Relaxed structures: In2GaP2Sb

In In2GaP2Sb, every Sb atom was replaced by As or Bi. Each began in the structure of In2GaP2Sb, and the atoms and the lattice relaxed within its symmetry.

In2GaP2Sb (P3m1), relaxed in r2SCAN (VASP):
{"group": "P3m1", "cell": {"a": 4.229, "c": 10.349}, "sites": [["Ga", "1b", "1/3", "2/3", 0.3143], ["In", "1a", 0, 0, 0.0066], ["In", "1c", "2/3", "1/3", 0.6785], ["P", "1a", 0, 0, 0.7591], ["P", "1b", "1/3", "2/3", 0.0864], ["Sb", "1c", "2/3", "1/3", 0.405]]}

In2GaP2Sb (P3m1), relaxed in PBEsol (VASP):
{"group": "P3m1", "cell": {"a": 4.211, "c": 10.308}, "sites": [["Ga", "1b", "1/3", "2/3", 0.3142], ["In", "1a", 0, 0, 0.0065], ["In", "1c", "2/3", "1/3", 0.6787], ["P", "1a", 0, 0, 0.759], ["P", "1b", "1/3", "2/3", 0.086], ["Sb", "1c", "2/3", "1/3", 0.4055]]}

In2GaP2Sb (P3m1), relaxed in LDA (CP2K):
{"group": "P3m1", "cell": {"a": 4.181, "c": 10.233}, "sites": [["Ga", "1b", "1/3", "2/3", 0.315], ["In", "1a", 0, 0, 0.0063], ["In", "1c", "2/3", "1/3", 0.6782], ["P", "1a", 0, 0, 0.7588], ["P", "1b", "1/3", "2/3", 0.0864], ["Sb", "1c", "2/3", "1/3", 0.4054]]}

In2GaP2As (P3m1), relaxed in r2SCAN (VASP):
{"group": "P3m1", "cell": {"a": 4.12, "c": 10.101}, "sites": [["As", "1c", "2/3", "1/3", 0.4042], ["Ga", "1b", "1/3", "2/3", 0.3268], ["In", "1a", 0, 0, 0.0061], ["In", "1c", "2/3", "1/3", 0.6658], ["P", "1a", 0, 0, 0.7537], ["P", "1b", "1/3", "2/3", 0.0934]]}

In2GaP2Bi (P3m1), relaxed in PBEsol (VASP):
{"group": "P3m1", "cell": {"a": 4.256, "c": 10.435}, "sites": [["Bi", "1c", "2/3", "1/3", 0.4071], ["Ga", "1b", "1/3", "2/3", 0.3081], ["In", "1a", 0, 0, 0.0063], ["In", "1c", "2/3", "1/3", 0.6845], ["P", "1a", 0, 0, 0.7612], ["P", "1b", "1/3", "2/3", 0.0828]]}

In2GaP2Bi (P3m1), relaxed in LDA (CP2K):
{"group": "P3m1", "cell": {"a": 4.222, "c": 10.342}, "sites": [["Bi", "1c", "2/3", "1/3", 0.4067], ["Ga", "1b", "1/3", "2/3", 0.3093], ["In", "1a", 0, 0, 0.0063], ["In", "1c", "2/3", "1/3", 0.6835], ["P", "1a", 0, 0, 0.7607], ["P", "1b", "1/3", "2/3", 0.0834]]}

In2GaP2As (P3m1), held on the lattice of In2GaP2Sb, relaxed in r2SCAN (VASP):
{"group": "P3m1", "cell": {"a": 4.231, "c": 10.349}, "sites": [["As", "1c", "2/3", "1/3", 0.4043], ["Ga", "1b", "1/3", "2/3", 0.3259], ["In", "1a", 0, 0, 0.0065], ["In", "1c", "2/3", "1/3", 0.6667], ["P", "1a", 0, 0, 0.7537], ["P", "1b", "1/3", "2/3", 0.0929]]}

In2GaP2As (P3m1), held on the lattice of In2GaP2Sb, relaxed in PBEsol (VASP):
{"group": "P3m1", "cell": {"a": 4.212, "c": 10.307}, "sites": [["As", "1c", "2/3", "1/3", 0.4045], ["Ga", "1b", "1/3", "2/3", 0.326], ["In", "1a", 0, 0, 0.0063], ["In", "1c", "2/3", "1/3", 0.6669], ["P", "1a", 0, 0, 0.7537], ["P", "1b", "1/3", "2/3", 0.0926]]}

In2GaP2As (P3m1), held on the lattice of In2GaP2Sb, relaxed in LDA (CP2K):
{"group": "P3m1", "cell": {"a": 4.182, "c": 10.231}, "sites": [["As", "1c", "2/3", "1/3", 0.4045], ["Ga", "1b", "1/3", "2/3", 0.3263], ["In", "1a", 0, 0, 0.0061], ["In", "1c", "2/3", "1/3", 0.6667], ["P", "1a", 0, 0, 0.7536], ["P", "1b", "1/3", "2/3", 0.0927]]}
